Relaxed structures: Cd5ZnS4Se2

In Cd5ZnS4Se2, one S atom in 8 (site 1 of 4) was replaced by Cl or Br. All runs used one cell of 24 atoms, in which the atoms and the lattice relaxed.

Cd5ZnS4Se2 (P1), relaxed in r2SCAN (our DFT code):
24
Lattice="-0.008 -4.1411 6.8015 0.0076 -4.1411 -6.8015 10.8279 2.071 -0.0124" pbc="T T T"
Se 8.439 -2.07 -5.79
Cd 4.965 -4.141 -3.452
Cd 1.043 -2.071 -3.444
Zn 8.417 -2.07 -3.319
Se 2.442 -4.141 -2.593
S 9.447 -4.141 -2.629
S 6.193 -2.07 -2.59
S 9.447 0 -2.629
Cd 9.632 -4.141 -0.082
Cd 9.632 0 -0.082
Cd 6.014 -6.211 -0.042
Cd 6.015 -2.07 -0.042
Cd 2.405 -4.141 0.053
Cd 2.405 0 0.053
S 1.174 -6.211 0.819
S 4.82 -4.141 0.809
S 1.174 -2.07 0.819
S 4.82 0 0.809
Se 8.431 -2.07 1.012
Cd 4.958 -4.141 3.349
Cd 1.035 -2.071 3.358
Zn 8.409 -2.07 3.482
Se 2.435 -4.141 4.208
S 6.185 -2.07 4.211

Cd5ZnS4Se2 (P1), relaxed in PBEsol (our DFT code):
24
Lattice="-0.0071 -4.1052 6.7457 0.0065 -4.1052 -6.7457 10.7326 2.0534 -0.0109" pbc="T T T"
Se 8.361 -2.052 -5.745
Cd 4.922 -4.105 -3.425
Cd 1.036 -2.053 -3.415
Zn 8.345 -2.052 -3.288
Se 2.422 -4.105 -2.568
S 9.368 -4.105 -2.607
S 6.133 -2.052 -2.568
S 9.368 0 -2.607
Cd 9.549 -4.105 -0.084
Cd 9.549 0.001 -0.084
Cd 5.957 -6.157 -0.044
Cd 5.957 -2.052 -0.044
Cd 2.382 -4.105 0.055
Cd 2.383 0 0.055
S 1.163 -6.157 0.815
S 4.776 -4.105 0.804
S 1.163 -2.052 0.815
S 4.776 0 0.804
Se 8.354 -2.052 1
Cd 4.915 -4.105 3.321
Cd 1.029 -2.053 3.33
Zn 8.338 -2.052 3.458
Se 2.416 -4.105 4.178
S 6.126 -2.052 4.178

Cd5ZnS4Se2 (P1), relaxed in N12 (VASP):
24
Lattice="-0.0062 -4.1144 6.7584 0.0057 -4.1128 -6.7574 10.7518 2.0574 -0.0098" pbc="T T T"
Se 8.373 -2.056 -5.748
Cd 4.93 -4.115 -3.434
Cd 1.042 -2.055 -3.431
Zn 8.358 -2.055 -3.28
Se 2.424 -4.112 -2.575
S 9.39 -4.112 -2.605
S 6.143 -2.058 -2.572
S 9.39 0.002 -2.605
Cd 9.562 -4.114 -0.074
Cd 9.563 -0.001 -0.074
Cd 5.967 -6.173 -0.042
Cd 5.967 -2.059 -0.042
Cd 2.387 -4.111 0.052
Cd 2.387 0.002 0.051
S 1.166 -6.168 0.809
S 4.783 -4.115 0.804
S 1.167 -2.054 0.809
S 4.784 -0.002 0.803
Se 8.367 -2.057 1.01
Cd 4.924 -4.116 3.323
Cd 1.036 -2.056 3.327
Zn 8.352 -2.056 3.478
Se 2.419 -4.113 4.183
S 6.137 -2.058 4.186

Cd5ZnS4Se2 (P1), relaxed in HSE06 (our DFT code):
24
Lattice="-0.0051 -4.1561 6.8119 0.0062 -4.1561 -6.8119 10.8487 2.0765 -0.009" pbc="T T T"
Se 8.452 -2.079 -5.811
Cd 4.969 -4.157 -3.456
Cd 1.054 -2.078 -3.449
Zn 8.431 -2.079 -3.322
Se 2.443 -4.156 -2.594
S 9.478 -4.157 -2.625
S 6.189 -2.079 -2.593
S 9.477 -0.001 -2.625
Cd 9.657 -4.157 -0.073
Cd 9.656 -0.001 -0.073
Cd 6.022 -6.235 -0.04
Cd 6.021 -2.079 -0.04
Cd 2.411 -4.156 0.056
Cd 2.41 0 0.056
S 1.183 -6.234 0.821
S 4.831 -4.157 0.811
S 1.183 -2.078 0.821
S 4.83 -0.001 0.811
Se 8.447 -2.079 1.001
Cd 4.963 -4.157 3.356
Cd 1.048 -2.078 3.363
Zn 8.425 -2.079 3.49
Se 2.437 -4.156 4.218
S 6.184 -2.079 4.219

Cl substituting for S (site 1 of 4) in Cd5ZnS4Se2 (P1), 1 in 8, relaxed in r2SCAN (our DFT code):
24
Lattice="-0.0094 -4.1739 6.8722 0.0091 -4.1737 -6.8721 10.9019 2.0874 -0.0148" pbc="T T T"
Se 8.51 -2.115 -5.829
Cd 5.026 -4.165 -3.481
Cd 1.033 -2.084 -3.277
Zn 8.45 -2.091 -3.34
S 9.487 -4.174 -2.658
S 9.477 -0.002 -2.675
Se 2.459 -4.198 -2.65
S 6.23 -2.083 -2.596
Cd 6.074 -6.269 -0.065
Cd 9.488 -4.181 -0.129
Cd 9.68 0 -0.125
Cd 2.531 -4.032 -0.018
Cd 6.083 -2.078 -0.029
Cd 2.526 -0.149 -0.029
Cl 1.189 -6.261 0.822
S 4.891 -4.182 0.825
S 1.157 -2.089 0.828
S 4.878 0.011 0.833
Se 8.517 -2.066 1.044
Cd 5.02 -4.175 3.383
Cd 0.993 -2.081 3.39
Zn 8.45 -2.084 3.53
Se 2.451 -4.143 4.214
S 6.225 -2.084 4.253

Cl substituting for S (site 1 of 4) in Cd5ZnS4Se2 (P1), 1 in 8, relaxed in PBEsol (our DFT code):
24
Lattice="-0.0082 -4.1384 6.8121 0.0075 -4.1382 -6.812 10.8024 2.07 -0.0126" pbc="T T T"
Se 8.43 -2.106 -5.781
Cd 4.979 -4.129 -3.452
Cd 1.031 -2.067 -3.252
Zn 8.374 -2.076 -3.305
S 9.394 -0.003 -2.658
Se 2.439 -4.166 -2.624
S 9.401 -4.139 -2.63
S 6.165 -2.065 -2.573
Cd 6.017 -6.214 -0.067
Cd 9.403 -4.148 -0.121
Cd 9.599 -0.002 -0.134
Cd 2.507 -3.994 -0.013
Cd 6.022 -2.059 -0.03
Cd 2.5 -0.146 -0.024
Cl 1.179 -6.205 0.817
S 4.849 -4.147 0.821
S 1.145 -2.07 0.83
S 4.834 0.013 0.827
Se 8.437 -2.043 1.031
Cd 4.973 -4.139 3.354
Cd 0.982 -2.063 3.367
Zn 8.376 -2.066 3.503
Se 2.431 -4.104 4.18
S 6.161 -2.066 4.215

Cl substituting for S (site 1 of 4) in Cd5ZnS4Se2 (P1), 1 in 8, relaxed in N12 (VASP):
24
Lattice="-0.0123 -4.1528 6.8314 0.0103 -4.1508 -6.8302 10.8379 2.0786 -0.0183" pbc="T T T"
Se 8.453 -2.102 -5.791
Cd 4.997 -4.145 -3.479
Zn 8.4 -2.077 -3.306
Cd 1.02 -2.079 -3.241
Se 2.444 -4.181 -2.643
S 9.433 -4.15 -2.63
S 6.185 -2.074 -2.592
S 9.42 0 -2.637
Cd 6.033 -6.23 -0.071
Cd 9.427 -4.159 -0.115
Cd 9.628 -0.001 -0.099
Cd 2.525 -3.995 -0.034
Cd 6.048 -2.062 -0.042
Cd 2.52 -0.15 -0.044
Cl 1.188 -6.224 0.812
S 4.864 -4.152 0.809
S 1.163 -2.071 0.822
S 4.853 0.013 0.812
Se 8.46 -2.054 1.043
Cd 4.989 -4.155 3.348
Cd 0.982 -2.077 3.367
Zn 8.396 -2.072 3.526
Se 2.433 -4.126 4.178
S 6.176 -2.074 4.221

Cl substituting for S (site 1 of 4) in Cd5ZnS4Se2 (P1), 1 in 8, relaxed in HSE06 (our DFT code):
24
Lattice="-0.0048 -4.1885 6.8877 0.007 -4.1887 -6.8878 10.933 2.0915 -0.0094" pbc="T T T"
Se 8.517 -2.121 -5.859
Cd 5.039 -4.189 -3.485
Cd 1.053 -2.098 -3.277
Zn 8.477 -2.097 -3.349
S 9.533 -4.19 -2.663
S 9.523 -0.004 -2.665
Se 2.473 -4.217 -2.646
S 6.242 -2.097 -2.603
Cd 6.071 -6.293 -0.064
Cd 9.5 -4.196 -0.135
Cd 9.717 0.004 -0.108
Cd 2.541 -4.039 -0.014
Cd 6.089 -2.084 -0.033
Cd 2.528 -0.143 -0.021
Cl 1.176 -6.282 0.817
S 4.906 -4.194 0.831
S 1.167 -2.093 0.839
S 4.888 0.005 0.839
Se 8.533 -2.073 1.03
Cd 5.036 -4.195 3.395
Cd 1.024 -2.096 3.409
Zn 8.48 -2.097 3.538
Se 2.468 -4.165 4.235
S 6.242 -2.097 4.267

Br substituting for S (site 1 of 4) in Cd5ZnS4Se2 (P1), 1 in 8, relaxed in r2SCAN (our DFT code):
24
Lattice="-0.0097 -4.186 6.8914 0.0086 -4.1856 -6.8911 10.9457 2.0943 -0.0147" pbc="T T T"
Se 8.523 -2.127 -5.848
Cd 5.052 -4.174 -3.489
Zn 8.478 -2.091 -3.354
Cd 1.029 -2.091 -3.195
Se 2.479 -4.213 -2.658
S 9.512 -4.185 -2.688
S 9.501 -0.001 -2.667
S 6.256 -2.087 -2.607
Cd 9.433 -4.196 -0.165
Cd 6.088 -6.292 -0.074
Cd 2.58 -0.206 -0.05
Cd 9.72 0.004 -0.112
Cd 2.592 -3.983 -0.037
Cd 6.122 -2.076 -0.037
Br 1.185 -6.28 0.825
S 4.936 -4.186 0.825
S 1.163 -2.095 0.838
S 4.913 0.004 0.838
Se 8.547 -2.066 1.048
Cd 5.045 -4.188 3.389
Cd 0.995 -2.087 3.414
Zn 8.475 -2.095 3.539
Se 2.471 -4.153 4.222
S 6.246 -2.091 4.261

Br substituting for S (site 1 of 4) in Cd5ZnS4Se2 (P1), 1 in 8, relaxed in PBEsol (our DFT code):
24
Lattice="-0.0077 -4.1505 6.8317 0.0073 -4.1502 -6.8316 10.8416 2.0757 -0.0121" pbc="T T T"
Se 8.441 -2.115 -5.801
Cd 5.002 -4.139 -3.46
Zn 8.399 -2.075 -3.321
Cd 1.026 -2.074 -3.175
S 9.421 -4.151 -2.663
Se 2.458 -4.18 -2.631
S 6.188 -2.069 -2.584
S 9.415 -0.002 -2.648
Cd 9.351 -4.161 -0.16
Cd 6.029 -6.237 -0.077
Cd 9.635 0.003 -0.12
Cd 2.563 -3.951 -0.03
Cd 6.06 -2.059 -0.039
Cd 2.552 -0.204 -0.042
Br 1.175 -6.227 0.821
S 4.891 -4.151 0.821
S 1.151 -2.077 0.842
S 4.869 0.005 0.832
Se 8.466 -2.045 1.035
Cd 4.995 -4.154 3.359
Cd 0.986 -2.07 3.392
Zn 8.397 -2.078 3.512
Se 2.45 -4.116 4.19
S 6.179 -2.074 4.223

Br substituting for S (site 1 of 4) in Cd5ZnS4Se2 (P1), 1 in 8, relaxed in N12 (VASP):
24
Lattice="-0.0105 -4.165 6.8504 0.0077 -4.163 -6.8492 10.8803 2.0857 -0.0149" pbc="T T T"
Se 8.466 -2.112 -5.811
Cd 5.019 -4.155 -3.482
Zn 8.424 -2.075 -3.321
Cd 1.018 -2.081 -3.163
S 9.453 -4.165 -2.674
Se 2.462 -4.191 -2.643
S 6.209 -2.077 -2.602
S 9.444 0 -2.629
Cd 9.381 -4.18 -0.168
Cd 6.045 -6.252 -0.072
Cd 2.573 -0.197 -0.055
Cd 9.664 0.001 -0.087
Cd 2.578 -3.953 -0.041
Cd 6.089 -2.064 -0.049
Br 1.185 -6.241 0.823
S 4.906 -4.154 0.814
S 1.168 -2.073 0.832
S 4.891 0.004 0.822
Se 8.493 -2.065 1.042
Cd 5.011 -4.166 3.359
Cd 0.991 -2.077 3.39
Zn 8.417 -2.089 3.53
Se 2.452 -4.134 4.195
S 6.198 -2.081 4.235

Br substituting for S (site 1 of 4) in Cd5ZnS4Se2 (P1), 1 in 8, relaxed in HSE06 (our DFT code):
24
Lattice="-0.0044 -4.2018 6.9051 0.0064 -4.202 -6.9053 10.9731 2.0984 -0.0086" pbc="T T T"
Se 8.533 -2.132 -5.878
Cd 5.064 -4.199 -3.493
Zn 8.502 -2.099 -3.364
Cd 1.05 -2.105 -3.196
Se 2.49 -4.234 -2.654
S 9.554 -4.205 -2.69
S 9.546 -0.004 -2.659
S 6.266 -2.101 -2.613
Cd 9.455 -4.211 -0.167
Cd 6.087 -6.316 -0.071
Cd 9.75 0.005 -0.098
Cd 2.597 -3.994 -0.032
Cd 6.122 -2.084 -0.04
Cd 2.581 -0.2 -0.037
Br 1.182 -6.301 0.828
S 4.946 -4.2 0.83
S 1.169 -2.1 0.846
S 4.922 0.001 0.843
Se 8.558 -2.077 1.032
Cd 5.058 -4.21 3.399
Cd 1.024 -2.103 3.428
Zn 8.502 -2.109 3.545
Se 2.485 -4.176 4.244
S 6.26 -2.105 4.274
